Tetragonal Ru2Co3Au3 from first principles

The starting structure is that of FePt3 (Pm-3m), with Fe replaced by Ru and Pt replaced by equal parts of Co and Au in one ordered arrangement.

We optimised the atoms and lattice with plane-wave PBEsol in VASP, keeping the symmetry. We then ran MS2 (VASP) on the result. For comparison we relaxed it with the machine-learned potential MACE-MPA-0.

Computing times, on virtual CPUs of a shared server
Method | k-points | One run
PBEsol (VASP) | 9×9×5 | 4.6 min on 2 CPUs
MS2 (VASP) | 9×9×5 | 12 min on 8 CPUs
MACE-MPA-0 | n/a | under 1 s on 1 CPU
One run is the wall time to compute the 8-atom cell from scratch, at fixed geometry with those k-points, plus any analysis of its bands, orbitals and charges, which differs between methods.

The density of states is a broadened average over interpolated bands, and can be 20% or more from the value at the Fermi level itself. The spins were started parallel, and another order may lie lower. The k-mesh alone can make changes of about 3% in the density of states, so its trend here is hardly resolved.

data_Ru2Co3Au3
_symmetry_space_group_name_H-M 'P4mm'
_symmetry_Int_Tables_number 99
_cell_length_a 3.864
_cell_length_b 3.864
_cell_length_c 7.392
_cell_angle_alpha 90
_cell_angle_beta 90
_cell_angle_gamma 90
loop_
_atom_site_label
_atom_site_fract_x
_atom_site_fract_y
_atom_site_fract_z
Co1 0.5 0.5 0.9692
Co2 0 0.5 0.7616
Ru1 0 0 0.9669
Ru2 0 0 0.5392
Au1 0 0.5 0.2389
Au2 0.5 0.5 0.5237

Property | PBEsol | MACE-MPA-0 | MS2
Formation energy (eV/atom) | 0.326 | 0.307 | n/a
Spin moment per atom (μB) | 0.91 | n/a | 1.07
Volume per atom (Å³) | 13.79 | 14.55 | n/a
Bulk modulus (GPa) | n/a | 165 | n/a
Density of states at E_F (states/eV per atom) | 1.19 | n/a | 0.92

It has no band gap in PBEsol, and the states at the Fermi level are mainly Co d and Ru d.

At 0 K, MACE-MPA-0 finds it unstable, with imaginary vibration in a supercell of 32 atoms (down to 61i cm⁻¹). In PBEsol it is unstable against its elements.